Relaxed structures: CrFeNi2

Biaxial strain was applied to CrFeNi2 in the (001) plane. Positive strain is tensile. Indices refer to the conventional cell of the ordered crystal (Pmmm). On the tetragonal axes of the simpler crystal in which Cr and Fe aren't told apart, (001) is of the type {100}. The atoms and the rest of the lattice relaxed, so that the only stress is the imposed one.

CrFeNi2 (Pmmm), -1.6% biaxial strain in the (001) plane, spin-polarized, relaxed in PBE (Quantum ESPRESSO):
{"group": "Pmmm", "cell": {"a": 2.473, "b": 3.578, "c": 5.012}, "sites": [["Cr", "1a", 0, 0, 0], ["Fe", "1c", 0, 0, 0.5], ["Ni", "2t", 0.5, 0.5, 0.2508]]}

CrFeNi2 (Pmmm), -0.8% biaxial strain in the (001) plane, spin-polarized, relaxed in PBE (Quantum ESPRESSO):
{"group": "Pmmm", "cell": {"a": 2.493, "b": 3.607, "c": 4.988}, "sites": [["Cr", "1a", 0, 0, 0], ["Fe", "1c", 0, 0, 0.5], ["Ni", "2t", 0.5, 0.5, 0.2507]]}

CrFeNi2 (Pmmm), +0.8% biaxial strain in the (001) plane, spin-polarized, relaxed in PBE (Quantum ESPRESSO):
{"group": "Pmmm", "cell": {"a": 2.534, "b": 3.665, "c": 4.947}, "sites": [["Cr", "1a", 0, 0, 0], ["Fe", "1c", 0, 0, 0.5], ["Ni", "2t", 0.5, 0.5, 0.2508]]}

CrFeNi2 (Pmmm), +1.6% biaxial strain in the (001) plane, spin-polarized, relaxed in PBE (Quantum ESPRESSO):
{"group": "Pmmm", "cell": {"a": 2.554, "b": 3.694, "c": 4.93}, "sites": [["Cr", "1a", 0, 0, 0], ["Fe", "1c", 0, 0, 0.5], ["Ni", "2t", 0.5, 0.5, 0.2509]]}

CrFeNi2 (Pmmm), +1.6% biaxial strain in the (001) plane, other dimensions held, spin-polarized, relaxed in PBE (Quantum ESPRESSO):
{"group": "Pmmm", "cell": {"a": 2.554, "b": 3.694, "c": 4.966}, "sites": [["Cr", "1a", 0, 0, 0], ["Fe", "1c", 0, 0, 0.5], ["Ni", "2t", 0.5, 0.5, 0.2508]]}
